Tetragonal B2NP from first principles

The starting structure is that of BN (F-43m), with 1/2 of the N replaced by P in one ordered arrangement.

How was it computed?
We optimised the atoms and lattice with plane-wave PBE in VASP, keeping the symmetry. We then ran the hybrid HSE03 (VASP) on the result. For comparison we relaxed it with the machine-learned potential MACE-MPA-0 and r2SCAN (VASP).

Computing times, on virtual CPUs of a shared server
Method | k-points | One run
PBE (VASP) | 14×14×10 | 35 s on 1 CPU
r2SCAN (VASP) | 14×14×10 | 1.9 min on 1 CPU
HSE03 (VASP) | 8×8×5 | 2.1 min on 6 CPUs
MACE-MPA-0 | n/a | under 1 s on 1 CPU
One run is the wall time to compute the 4-atom cell from scratch, at fixed geometry with those k-points, plus any analysis of its bands, orbitals and charges, which differs between methods.

The formation energy's elemental references include orthorhombic P.

Where are the atoms?
The crystal is tetragonal (P-4m2). Its primitive cell in POSCAR format:
B2NP
1.0
2.9055 0 0
0 2.9055 0
0 0 4.1536
B N P
2 1 1
Direct
0.5 0 0.7073
0 0.5 0.2927
0 0 0.5
0.5 0.5 0

B has 2 N at 1.69 and 2 P at 1.89 Å.

What does the calculation predict?
Band gap (eV): PBE gives 0.48, HSE03 gives 1.12, r2SCAN gives 0.70
Formation energy (eV/atom): PBE gives −0.289, MACE-MPA-0 gives −0.311, r2SCAN gives −0.363
Volume per atom (Å³): PBE gives 8.77, MACE-MPA-0 gives 8.82, r2SCAN gives 8.71
Bulk modulus (GPa): PBE gives 221, MACE-MPA-0 gives 168
Harmonic-mean electron mass (m_e): PBE gives 0.289, r2SCAN gives 0.307
Harmonic-mean hole mass (m_e): PBE gives 0.28, r2SCAN gives 0.28
Shear modulus (GPa): PBE gives 211, MACE-MPA-0 gives 91

In PBE the gap is direct; the valence edge is mainly P p and B p; the conduction edge is mainly N s and B p. The tight-binding model GFN1-xTB disagrees on the band gap, giving 2.77 eV.

What is known of its stability?
At 0 K, PBE finds no imaginary vibration at the zone centre.